Relaxed structures: GaSe

A uniaxial stress strained GaSe along [11-20]. Positive strain is tensile. The atoms and the rest of the lattice relaxed, so that the only stress is the imposed one.

GaSe (P63/mmc), relaxed in HSE06+D3 (VASP):
{"group": "P6_3/mmc", "cell": {"a": 3.761, "c": 16.43}, "sites": [["Ga", "4f", "1/3", "2/3", 0.1755], ["Se", "4f", "1/3", "2/3", 0.6053]]}

GaSe (P63/mmc), -2% uniaxial strain along [11-20], relaxed in HSE06+D3 (VASP):
{"group": "Cmcm", "cell": {"a": 3.685, "b": 6.545, "c": 16.48}, "sites": [["Ga", "8f", 0, 0.3339, 0.1757], ["Se", "8f", 0, 0.3353, 0.605]]}

GaSe (P63/mmc), -2% uniaxial strain along [11-20], relaxed in rev-vdW-DF2 (VASP):
{"group": "Cmcm", "cell": {"a": 3.713, "b": 6.593, "c": 16.159}, "sites": [["Ga", "8f", 0, 0.334, 0.1742], ["Se", "8f", 0, 0.3353, 0.6003]]}

GaSe (P63/mmc), -2% uniaxial strain along [11-20], relaxed in r2SCAN+D3(BJ) (VASP):
{"group": "Cmcm", "cell": {"a": 3.679, "b": 6.532, "c": 16.12}, "sites": [["Ga", "8f", 0, 0.3344, 0.1746], ["Se", "8f", 0, 0.3348, 0.6021]]}

GaSe (P63/mmc), -1% uniaxial strain along [11-20], relaxed in HSE06+D3 (VASP):
{"group": "Cmcm", "cell": {"a": 3.723, "b": 6.53, "c": 16.458}, "sites": [["Ga", "8f", 0, 0.3343, 0.1756], ["Se", "8f", 0, 0.3336, 0.6052]]}

GaSe (P63/mmc), -1% uniaxial strain along [11-20], relaxed in rev-vdW-DF2 (VASP):
{"group": "Cmcm", "cell": {"a": 3.751, "b": 6.578, "c": 16.13}, "sites": [["Ga", "8f", 0, 0.3337, 0.1741], ["Se", "8f", 0, 0.3342, 0.6004]]}

GaSe (P63/mmc), -1% uniaxial strain along [11-20], relaxed in r2SCAN+D3(BJ) (VASP):
{"group": "Cmcm", "cell": {"a": 3.717, "b": 6.518, "c": 16.086}, "sites": [["Ga", "8f", 0, 0.3334, 0.1745], ["Se", "8f", 0, 0.3345, 0.6022]]}

GaSe (P63/mmc), +1% uniaxial strain along [11-20], relaxed in HSE06+D3 (VASP):
{"group": "Cmcm", "cell": {"a": 3.798, "b": 6.498, "c": 16.36}, "sites": [["Ga", "8f", 0, 0.333, 0.6751], ["Se", "8f", 0, 0.3324, 0.1052]]}

GaSe (P63/mmc), +1% uniaxial strain along [11-20], relaxed in rev-vdW-DF2 (VASP):
{"group": "Cmcm", "cell": {"a": 3.827, "b": 6.547, "c": 16.065}, "sites": [["Ga", "8f", 0, 0.3329, 0.6737], ["Se", "8f", 0, 0.3325, 0.1006]]}

GaSe (P63/mmc), +1% uniaxial strain along [11-20], relaxed in r2SCAN+D3(BJ) (VASP):
{"group": "Cmcm", "cell": {"a": 3.792, "b": 6.486, "c": 16.036}, "sites": [["Ga", "8f", 0, 0.3338, 0.6742], ["Se", "8f", 0, 0.3316, 0.1025]]}

GaSe (P63/mmc), +2% uniaxial strain along [11-20], relaxed in HSE06+D3 (VASP):
{"group": "Cmcm", "cell": {"a": 3.835, "b": 6.481, "c": 16.317}, "sites": [["Ga", "8f", 0, 0.3341, 0.6749], ["Se", "8f", 0, 0.3301, 0.1051]]}

GaSe (P63/mmc), +2% uniaxial strain along [11-20], relaxed in rev-vdW-DF2 (VASP):
{"group": "Cmcm", "cell": {"a": 3.865, "b": 6.532, "c": 16.029}, "sites": [["Ga", "8f", 0, 0.3327, 0.6735], ["Se", "8f", 0, 0.3315, 0.1006]]}

GaSe (P63/mmc), +2% uniaxial strain along [11-20], relaxed in r2SCAN+D3(BJ) (VASP):
{"group": "Cmcm", "cell": {"a": 3.83, "b": 6.47, "c": 16.009}, "sites": [["Ga", "8f", 0, 0.3348, 0.6741], ["Se", "8f", 0, 0.3294, 0.1027]]}

GaSe (P63/mmc), +2% uniaxial strain along [11-20], other dimensions held, relaxed in HSE06+D3 (VASP):
{"group": "Cmcm", "cell": {"a": 3.835, "b": 6.513, "c": 16.411}, "sites": [["Ga", "8f", 0, 0.3333, 0.6753], ["Se", "8f", 0, 0.3315, 0.1061]]}

GaSe (P63/mmc), +2% uniaxial strain along [11-20], other dimensions held, relaxed in rev-vdW-DF2 (VASP):
{"group": "Cmcm", "cell": {"a": 3.865, "b": 6.563, "c": 16.098}, "sites": [["Ga", "8f", 0, 0.3327, 0.6738], ["Se", "8f", 0, 0.332, 0.1014]]}

GaSe (P63/mmc), +2% uniaxial strain along [11-20], other dimensions held, relaxed in r2SCAN+D3(BJ) (VASP):
{"group": "Cmcm", "cell": {"a": 3.83, "b": 6.503, "c": 16.054}, "sites": [["Ga", "8f", 0, 0.3345, 0.6742], ["Se", "8f", 0, 0.3302, 0.1032]]}
